Relaxed structures: GaAlN2

In GaAlN2, one Al atom in 8 (site 2 of 2) was replaced by Mg, Ge or Sn. All runs used one cell of 32 atoms, in which the atoms and the lattice relaxed.

GaAlN2 (P3m1), relaxed in r2SCAN:
{"group": "P3m1", "cell": {"a": 3.144, "c": 10.178}, "sites": [["Al", "1a", 0, 0, 0.2468], ["Al", "1c", "2/3", "1/3", 0.0032], ["Ga", "1a", 0, 0, 0.7525], ["Ga", "1c", "2/3", "1/3", 0.4963], ["N", "1a", 0, 0, 0.0606], ["N", "1a", 0, 0, 0.5602], ["N", "1c", "2/3", "1/3", 0.3033], ["N", "1c", "2/3", "1/3", 0.8171]]}

Mg substituting for Al (site 2 of 2) in GaAlN2 (P3m1), 1 in 8, spin-polarized, relaxed in r2SCAN:
{"group": "P3m1", "cell": {"a": 6.311, "c": 10.249}, "sites": [["Al", "1c", "2/3", "1/3", 0.7532], ["Al", "3d", 0.001, 0.5005, 0.9964], ["Al", "3d", 0.168, 0.3359, 0.7521], ["Ga", "1a", 0, 0, 0.5042], ["Ga", "1c", "2/3", "1/3", 0.2472], ["Ga", "3d", 0.1666, 0.3332, 0.2497], ["Ga", "3d", 0.5005, 0.001, 0.5043], ["Mg", "1a", 0, 0, 0.9975], ["N", "1a", 0, 0, 0.1953], ["N", "1a", 0, 0, 0.697], ["N", "1c", "2/3", "1/3", 0.4382], ["N", "1c", "2/3", "1/3", 0.9396], ["N", "3d", 0.0004, 0.5002, 0.1832], ["N", "3d", 0.1674, 0.3348, 0.4412], ["N", "3d", 0.1768, 0.3535, 0.9345], ["N", "3d", 0.5009, 0.0019, 0.6945]]}

Mg substituting for Al (site 2 of 2) in GaAlN2 (P3m1), 1 in 8, spin-polarized, relaxed in PBE:
{"group": "P3m1", "cell": {"a": 6.372, "c": 10.341}, "sites": [["Al", "1c", "2/3", "1/3", 0.7536], ["Al", "3d", 0.0019, 0.5009, 0.9954], ["Al", "3d", 0.1679, 0.3358, 0.7529], ["Ga", "1a", 0, 0, 0.5047], ["Ga", "1c", "2/3", "1/3", 0.2465], ["Ga", "3d", 0.1667, 0.3334, 0.2492], ["Ga", "3d", 0.5005, 0.0011, 0.5047], ["Mg", "1a", 0, 0, 0.9969], ["N", "1a", 0, 0, 0.1952], ["N", "1a", 0, 0, 0.6975], ["N", "1c", "2/3", "1/3", 0.4382], ["N", "1c", "2/3", "1/3", 0.9395], ["N", "3d", 0.0004, 0.5002, 0.1826], ["N", "3d", 0.1674, 0.3347, 0.4413], ["N", "3d", 0.1763, 0.3527, 0.9347], ["N", "3d", 0.5009, 0.0017, 0.6952]]}

Ge substituting for Al (site 2 of 2) in GaAlN2 (P3m1), 1 in 8, relaxed in r2SCAN:
{"group": "P3m1", "cell": {"a": 6.321, "c": 10.241}, "sites": [["Al", "1c", "2/3", "1/3", 0.7525], ["Al", "3d", 0.168, 0.336, 0.7506], ["Al", "3d", 0.5002, 0.0004, 0.9974], ["Ga", "1a", 0, 0, 0.5037], ["Ga", "1c", "2/3", "1/3", 0.2477], ["Ga", "3d", 0.1684, 0.3368, 0.2501], ["Ga", "3d", 0.5006, 0.0013, 0.5036], ["Ge", "1a", 0, 0, 0.9978], ["N", "1a", 0, 0, 0.1875], ["N", "1a", 0, 0, 0.6976], ["N", "1c", "2/3", "1/3", 0.4386], ["N", "1c", "2/3", "1/3", 0.9393], ["N", "3d", 0.0003, 0.5001, 0.1823], ["N", "3d", 0.167, 0.334, 0.4409], ["N", "3d", 0.1707, 0.3413, 0.9374], ["N", "3d", 0.5008, 0.0016, 0.696]]}

Ge substituting for Al (site 2 of 2) in GaAlN2 (P3m1), 1 in 8, relaxed in PBE:
{"group": "P3m1", "cell": {"a": 6.381, "c": 10.342}, "sites": [["Al", "1c", "2/3", "1/3", 0.7528], ["Al", "3d", 0.168, 0.3361, 0.7509], ["Al", "3d", 0.5002, 0.0005, 0.9971], ["Ga", "1a", 0, 0, 0.5041], ["Ga", "1c", "2/3", "1/3", 0.2474], ["Ga", "3d", 0.1684, 0.3369, 0.2499], ["Ga", "3d", 0.5006, 0.0013, 0.5039], ["Ge", "1a", 0, 0, 0.9973], ["N", "1a", 0, 0, 0.1874], ["N", "1a", 0, 0, 0.6982], ["N", "1c", "2/3", "1/3", 0.4386], ["N", "1c", "2/3", "1/3", 0.9394], ["N", "3d", 0.0002, 0.5001, 0.1818], ["N", "3d", 0.167, 0.334, 0.4409], ["N", "3d", 0.1712, 0.3425, 0.9372], ["N", "3d", 0.5008, 0.0016, 0.6966]]}

Sn substituting for Al (site 2 of 2) in GaAlN2 (P3m1), 1 in 8, relaxed in r2SCAN:
{"group": "P3m1", "cell": {"a": 6.354, "c": 10.326}, "sites": [["Al", "1c", "2/3", "1/3", 0.7519], ["Al", "3d", 0.0005, 0.5002, 0.9965], ["Al", "3d", 0.169, 0.338, 0.7473], ["Ga", "1a", 0, 0, 0.5029], ["Ga", "1c", "2/3", "1/3", 0.2463], ["Ga", "3d", 0.1701, 0.3402, 0.2542], ["Ga", "3d", 0.5013, 0.0027, 0.5038], ["N", "1a", 0, 0, 0.2072], ["N", "1a", 0, 0, 0.6975], ["N", "1c", "2/3", "1/3", 0.4368], ["N", "1c", "2/3", "1/3", 0.9387], ["N", "3d", 0.0012, 0.5006, 0.1818], ["N", "3d", 0.168, 0.3359, 0.4436], ["N", "3d", 0.1792, 0.3584, 0.9312], ["N", "3d", 0.5016, 0.0031, 0.6939], ["Sn", "1a", 0, 0, 0.0019]]}

Sn substituting for Al (site 2 of 2) in GaAlN2 (P3m1), 1 in 8, relaxed in PBE:
{"group": "P3m1", "cell": {"a": 6.415, "c": 10.424}, "sites": [["Al", "1c", "2/3", "1/3", 0.7522], ["Al", "3d", 0.0003, 0.5002, 0.9963], ["Al", "3d", 0.1691, 0.3382, 0.7476], ["Ga", "1a", 0, 0, 0.5034], ["Ga", "1c", "2/3", "1/3", 0.2462], ["Ga", "3d", 0.1701, 0.3402, 0.2538], ["Ga", "3d", 0.5013, 0.0026, 0.5041], ["N", "1a", 0, 0, 0.2057], ["N", "1a", 0, 0, 0.6983], ["N", "1c", "2/3", "1/3", 0.437], ["N", "1c", "2/3", "1/3", 0.9387], ["N", "3d", 0.001, 0.5005, 0.1813], ["N", "3d", 0.1679, 0.3358, 0.4435], ["N", "3d", 0.1796, 0.3591, 0.9313], ["N", "3d", 0.5016, 0.0031, 0.6946], ["Sn", "1a", 0, 0, 0.001]]}
